Crystal record: Ba2LaAg5Se6 (C2/m)

This crystal was built from Ba2LaAg5S6 (C2/m) by replacing S by Se.

Method
Structure relaxed by PBEsol in the program VASP. Also run on that structure: the hybrid HSE06@PBE (GPAW). Relaxed separately: the machine-learned potential MACE-MPA-0.

Computing times, on virtual CPUs of a shared server
Method | k-points | One run
PBEsol (VASP) | 6×6×2 | not given
HSE06@PBE (GPAW) | 3×3×1 | 5.8 min on 6 CPUs
MACE-MPA-0 | n/a | under 1 s on 1 CPU
One run is the wall time to compute the 14-atom cell from scratch, at fixed geometry with those k-points, plus any analysis of its bands, orbitals and charges, which differs between methods.

The HSE06@PBE k-mesh misses a band edge, which was reached by a step of 0.11 eV along the PBEsol bands.

Structure
Monoclinic, C2/m (No. 12), with a = 14.205 Å, b = 4.399 Å, c = 11.342 Å, β = 92.3°
Se 4i (0.4217, 0, 0.2530), 4i (0.1632, 0, 0.0938), 4i (0.1372, 0, 0.4493)
Ag 4i (0.3671, 0, 0.0313), 4i (0.0267, 0, 0.2558), 2a (0, 0, 0)
Ba 4i (0.2467, 0, 0.7155)
La 2d (0, 1/2, 1/2)

Ba has 7 Se at 3.28 to 3.36 Å.

Properties
Property | Method and value
Band gap (eV) | PBEsol gives 1.10, HSE06@PBE gives 2.13
Formation energy (eV/atom) | PBEsol gives −1.016, MACE-MPA-0 gives −1.046
Volume per atom (Å³) | PBEsol gives 25.29, MACE-MPA-0 gives 27.14
Bulk modulus (GPa) | MACE-MPA-0 gives 42
Harmonic-mean electron mass (m_e) | PBEsol gives 0.538
Harmonic-mean hole mass (m_e) | PBEsol gives 0.46

In PBEsol the gap is indirect; the valence edge is mainly Se p and Ag d; the conduction edge is mainly La d and Ba d.

Stability
At 0 K, MACE-MPA-0 finds no imaginary vibration in a supercell of 56 atoms.